Tetragonal TaV5C4 from first principles

TaV5C4 was modelled from Nb3B2 (P4/mbm) by replacing B by C, then replacing 83.3% of the Nb by V in an ordered pattern, then replacing Nb by Ta.

How was it computed?
Our DFT code relaxed the cell in r2SCAN, with our DFT code's soft PAW datasets, plane waves to 500 eV, Gaussian smearing of 0.1 eV. A copy was also relaxed with the hybrid HSE06 (our DFT code) and PBEsol (our DFT code).

Computing times, on virtual CPUs of a shared AMD EPYC server
Method | k-points | One run
r2SCAN (our DFT code) | 5×5×10 | 28 s on 1 CPU
r2SCAN (GPAW) | 5×5×10 | not given
PBEsol (our DFT code) | 5×5×10 | 17 s on 1 CPU
v2-sregTM (VASP) | 5×5×10 | not given
SCAN (GPAW) | 5×5×10 | not given
HSE06 (our DFT code) | 5×5×10 | 54 s on 4 CPUs
One run is the wall time to compute the 10-atom cell from scratch, at fixed geometry with those k-points, plus any analysis of its bands, orbitals and charges, which differs between methods.

The formation energy's elemental references include diamond-cubic C. HSE06 tends to make a metal's bands too wide and its moments too large, so a GGA is often nearer to measurement. The density of states is a broadened average over interpolated bands, and can be 20% or more from the value at the Fermi level itself.

Where are the atoms?
{"space_group": "P4/m (No. 83)", "abc_angstrom": [5.768, 5.768, 2.944], "angles": [90, 90, 90], "sites": [["C", "4j", 0.1563, 0.3555, 0], ["Ta", "1a", 0, 0, 0], ["V", "1c", 0.5, 0.5, 0], ["V", "4k", 0.3558, 0.1571, 0.5]]}

What does the calculation predict?
Property | r2SCAN | HSE06 | PBEsol
Formation energy (eV/atom) | −0.356 | −0.377 | −0.344
Volume per atom (Å³) | 9.79 | 9.61 | 9.60
Bulk modulus (GPa) | n/a | n/a | 302
Density of states at E_F (states/eV per atom) | 0.51 | 0.35 | 0.53
Shear modulus (GPa) | n/a | n/a | 167
Debye temperature from elasticity (K) | n/a | n/a | 695

It has no band gap in r2SCAN, and the states at the Fermi level are mainly V d. It has none in HSE06 either. The tight-binding model GFN1-xTB has no result, as it failed a test of convergence.

What is known of its stability?
At 0 K, PBEsol finds no imaginary vibration at the zone centre, though the machine-learned potential SevenNet-l3i5 finds it unstable against strain.